Relaxed structures: MoNi3

Shear strain was applied to MoNi3 between [010] and [001]. The strain is the decrease of the right angle between them, in hundredths of a radian. Only the atoms relaxed in the strained cells.

MoNi3 (Pmmn), relaxed in RPBE (SIESTA):
{"group": "Pmmn", "origin": 2, "cell": {"a": 4.247, "b": 5.076, "c": 4.485}, "sites": [["Mo", "2a", 0.25, 0.25, 0.655], ["Ni", "2b", 0.25, 0.75, 0.6659], ["Ni", "4e", 0.25, 0.5009, 0.16]]}

MoNi3 (Pmmn), +0.75% shear strain between [010] and [001], relaxed in PBEsol (VASP):
{"group": "P2_1/m", "cell": {"a": 4.405, "b": 4.179, "c": 4.964, "beta": 90.43}, "sites": [["Mo", "2e", 0.345, 0.75, 0.7506], ["Ni", "2e", 0.1597, 0.25, 0.9978], ["Ni", "2e", 0.16, 0.25, 0.5007], ["Ni", "2e", 0.3336, 0.75, 0.2505]]}

MoNi3 (Pmmn), +0.75% shear strain between [010] and [001], relaxed in RPBE (SIESTA):
{"group": "P2_1/m", "cell": {"a": 4.486, "b": 4.247, "c": 5.076, "beta": 90.43}, "sites": [["Mo", "2e", 0.3449, 0.75, 0.7507], ["Ni", "2e", 0.16, 0.25, 0.9983], ["Ni", "2e", 0.1601, 0.25, 0.5001], ["Ni", "2e", 0.3342, 0.75, 0.2507]]}

MoNi3 (Pmmn), +1.5% shear strain between [010] and [001], relaxed in PBEsol (VASP):
{"group": "P2_1/m", "cell": {"a": 4.405, "b": 4.179, "c": 4.964, "beta": 90.86}, "sites": [["Mo", "2e", 0.345, 0.75, 0.7512], ["Ni", "2e", 0.1596, 0.25, 0.9971], ["Ni", "2e", 0.1601, 0.25, 0.4999], ["Ni", "2e", 0.3336, 0.75, 0.2511]]}

MoNi3 (Pmmn), +1.5% shear strain between [010] and [001], relaxed in RPBE (SIESTA):
{"group": "P2_1/m", "cell": {"a": 4.486, "b": 4.247, "c": 5.076, "beta": 90.86}, "sites": [["Mo", "2e", 0.3446, 0.75, 0.7513], ["Ni", "2e", 0.1601, 0.25, 0.9975], ["Ni", "2e", 0.1602, 0.25, 0.4992], ["Ni", "2e", 0.3348, 0.75, 0.2512]]}

MoNi3 (Pmmn), +2.25% shear strain between [010] and [001], relaxed in PBEsol (VASP):
{"group": "P2_1/m", "cell": {"a": 4.406, "b": 4.179, "c": 4.964, "beta": 91.29}, "sites": [["Mo", "2e", 0.345, 0.75, 0.7518], ["Ni", "2e", 0.1595, 0.25, 0.9964], ["Ni", "2e", 0.1602, 0.25, 0.4992], ["Ni", "2e", 0.3336, 0.75, 0.2516]]}

MoNi3 (Pmmn), +2.25% shear strain between [010] and [001], relaxed in RPBE (SIESTA):
{"group": "P2_1/m", "cell": {"a": 4.486, "b": 4.247, "c": 5.076, "beta": 91.29}, "sites": [["Mo", "2e", 0.3443, 0.75, 0.7519], ["Ni", "2e", 0.16, 0.25, 0.9963], ["Ni", "2e", 0.1604, 0.25, 0.498], ["Ni", "2e", 0.3356, 0.75, 0.2518]]}
